Relaxed structures: Sr2Cu

Films of Sr2Cu with (010) faces were cut to different thicknesses. Each has the bulk's composition, and bare surfaces. The in-plane lattice was held at the bulk's, and all atoms relaxed.

Sr2Cu (C2/m), relaxed in PBEsol:
{"group": "C2/m", "cell": {"a": 15.563, "b": 4.293, "c": 6.601, "beta": 100.49}, "sites": [["Cu", "4i", 0.2372, 0.5, 0.4062], ["Sr", "4i", 0.0878, 0, 0.2879], ["Sr", "4i", 0.1597, 0.5, 0.8087]]}

Sr2Cu (C2/m), relaxed in r2SCAN+D3(BJ)-ATM:
{"group": "C2/m", "cell": {"a": 15.711, "b": 4.327, "c": 6.772, "beta": 100.34}, "sites": [["Cu", "4i", 0.238, 0.5, 0.4113], ["Sr", "4i", 0.0879, 0, 0.2857], ["Sr", "4i", 0.1593, 0.5, 0.8046]]}

The (010) surface of Sr2Cu (C2/m), 4.3 Å film, relaxed in r2SCAN:
12
Lattice="6.8895 0.0386 0 -2.8895 15.5214 0 0 0 15.1392" pbc="T T F"
Sr 3.513 6.196 6.092
Sr 0.487 9.364 6.092
Sr 5.308 2.304 6.696
Sr -1.308 13.256 6.696
Cu 1.872 3.555 6.845
Cu 2.128 12.005 6.845
Cu 3.573 4.245 8.294
Cu 0.427 11.315 8.294
Sr 0.137 5.495 8.443
Sr 3.863 10.065 8.443
Sr 1.932 1.603 9.047
Sr 2.068 13.957 9.047

The (010) surface of Sr2Cu (C2/m), 4.3 Å film, relaxed in PBEsol:
12
Lattice="6.6053 0.0046 0 -2.8458 15.2988 0 0 0 15.1392" pbc="T T F"
Sr 3.359 6.084 6.082
Sr 0.4 9.219 6.082
Sr 5.063 2.258 6.672
Sr -1.303 13.045 6.672
Cu 1.756 3.459 6.832
Cu 2.004 11.845 6.832
Cu 3.427 4.195 8.307
Cu 0.333 11.108 8.307
Sr 0.12 5.396 8.467
Sr 3.64 9.908 8.467
Sr 1.823 1.57 9.058
Sr 1.936 13.734 9.058

The (010) surface of Sr2Cu (C2/m), 4.3 Å film, relaxed in r2SCAN+D3(BJ)-ATM:
12
Lattice="6.7692 0.0235 0 -2.8728 15.447 0 0 0 15.1392" pbc="T T F"
Sr 3.431 6.132 6.022
Sr 0.466 9.339 6.022
Sr 5.23 2.249 6.698
Sr -1.333 13.222 6.698
Cu 1.81 3.505 6.863
Cu 2.087 11.966 6.863
Cu 3.523 4.242 8.276
Cu 0.373 11.228 8.276
Sr 0.103 5.498 8.441
Sr 3.793 9.972 8.441
Sr 1.902 1.615 9.117
Sr 1.994 13.855 9.117

The (010) surface of Sr2Cu (C2/m), 6.4 Å film, relaxed in r2SCAN:
18
Lattice="6.8895 0.0386 0 -2.8895 15.5214 0 0 0 17.2785" pbc="T T F"
Sr 5.19 2.525 6.44
Sr -1.19 13.035 6.44
Sr 3.665 6.373 6.509
Sr 0.335 9.187 6.509
Cu 2.156 3.682 6.653
Cu 1.844 11.878 6.653
Sr 1.779 1.381 8.639
Cu 3.465 4.073 8.639
Sr 0.376 5.293 8.639
Sr 3.624 10.267 8.639
Cu 0.535 11.487 8.639
Sr 2.221 14.179 8.639
Cu 2.156 3.682 10.625
Cu 1.844 11.878 10.625
Sr 5.19 2.525 10.839
Sr 3.665 6.373 10.77
Sr 0.335 9.187 10.77
Sr -1.19 13.035 10.839

The (010) surface of Sr2Cu (C2/m), 6.4 Å film, relaxed in PBEsol:
18
Lattice="6.6053 0.0046 0 -2.8458 15.2988 0 0 0 17.2785" pbc="T T F"
Sr 5.02 2.484 6.448
Sr -1.26 12.82 6.448
Sr 3.469 6.258 6.533
Sr 0.29 9.045 6.533
Cu 1.969 3.596 6.684
Cu 1.791 11.707 6.684
Sr 1.713 1.329 8.639
Cu 3.347 4.001 8.639
Sr 0.282 5.218 8.639
Sr 3.478 10.085 8.639
Cu 0.412 11.302 8.639
Sr 2.047 13.975 8.639
Cu 1.969 3.596 10.594
Cu 1.791 11.707 10.594
Sr 3.469 6.258 10.746
Sr 0.29 9.045 10.746
Sr 5.02 2.484 10.83
Sr -1.26 12.82 10.83

The (010) surface of Sr2Cu (C2/m), 6.4 Å film, relaxed in r2SCAN+D3(BJ)-ATM:
18
Lattice="6.7692 0.0235 0 -2.8728 15.447 0 0 0 17.2785" pbc="T T F"
Sr 5.138 2.498 6.418
Sr -1.242 12.972 6.418
Sr 3.579 6.331 6.496
Sr 0.317 9.139 6.496
Cu 2.077 3.643 6.672
Cu 1.819 11.828 6.672
Sr 1.756 1.348 8.639
Cu 3.423 4.042 8.639
Sr 0.325 5.28 8.639
Sr 3.571 10.19 8.639
Cu 0.473 11.429 8.639
Sr 2.141 14.123 8.639
Cu 2.077 3.643 10.607
Cu 1.819 11.828 10.607
Sr 3.579 6.331 10.782
Sr 0.317 9.139 10.782
Sr 5.138 2.498 10.86
Sr -1.242 12.972 10.86

The (010) surface of Sr2Cu (C2/m), 8.6 Å film, relaxed in r2SCAN:
24
Lattice="6.8895 0.0386 0 -2.8895 15.5214 0 0 0 19.4177" pbc="T T F"
Sr 5.125 2.508 6.461
Sr 3.646 6.354 6.5
Sr 0.354 9.206 6.5
Sr -1.125 13.053 6.461
Cu 2.044 3.624 6.681
Cu 1.956 11.936 6.681
Cu 3.375 4.076 8.612
Sr 0.332 5.286 8.628
Sr 3.668 10.274 8.628
Cu 0.625 11.484 8.612
Sr 1.744 1.369 8.721
Sr 2.256 14.191 8.721
Sr 3.701 6.43 10.697
Sr 0.299 9.13 10.697
Sr 5.113 2.513 10.79
Cu 2.07 3.723 10.806
Cu 1.93 11.837 10.806
Sr -1.113 13.047 10.79
Cu 3.4 4.175 12.737
Cu 0.6 11.385 12.737
Sr 1.799 1.446 12.918
Sr 2.201 14.114 12.918
Sr 0.32 5.292 12.957
Sr 3.68 10.268 12.957

The (010) surface of Sr2Cu (C2/m), 8.6 Å film, relaxed in PBEsol:
24
Lattice="6.6053 0.0046 0 -2.8458 15.2988 0 0 0 19.4177" pbc="T T F"
Sr 4.937 2.422 6.485
Sr 3.448 6.212 6.498
Sr 0.311 9.092 6.498
Sr -1.177 12.881 6.485
Cu 1.877 3.511 6.71
Cu 1.883 11.792 6.71
Cu 3.262 4.003 8.612
Sr 0.249 5.194 8.638
Sr 3.511 10.109 8.638
Cu 0.498 11.3 8.612
Sr 1.677 1.321 8.763
Sr 2.082 13.982 8.763
Sr 3.505 6.333 10.654
Sr 0.254 8.971 10.654
Sr 4.934 2.46 10.779
Cu 1.921 3.651 10.806
Cu 1.839 11.653 10.806
Sr -1.174 12.844 10.779
Cu 3.306 4.143 12.708
Cu 0.454 11.16 12.708
Sr 1.734 1.442 12.92
Sr 0.246 5.232 12.932
Sr 3.514 10.072 12.932
Sr 2.026 13.861 12.92

The (010) surface of Sr2Cu (C2/m), 8.6 Å film, relaxed in r2SCAN+D3(BJ)-ATM:
24
Lattice="6.7692 0.0235 0 -2.8728 15.447 0 0 0 19.4177" pbc="T T F"
Sr 5.067 2.455 6.444
Sr -1.171 13.016 6.444
Sr 3.559 6.3 6.467
Sr 0.337 9.17 6.467
Cu 1.972 3.569 6.692
Cu 1.925 11.901 6.692
Cu 3.331 4.043 8.605
Sr 0.286 5.261 8.619
Sr 3.61 10.21 8.619
Cu 0.566 11.427 8.605
Sr 1.718 1.342 8.748
Sr 2.178 14.128 8.748
Sr 3.615 6.405 10.67
Sr 0.282 9.066 10.67
Sr 5.047 2.486 10.798
Cu 2.002 3.703 10.812
Cu 1.894 11.767 10.812
Sr -1.15 12.984 10.798
Cu 3.361 4.178 12.725
Cu 0.535 11.293 12.725
Sr 1.774 1.447 12.95
Sr 0.266 5.292 12.974
Sr 3.631 10.178 12.974
Sr 2.123 14.024 12.95
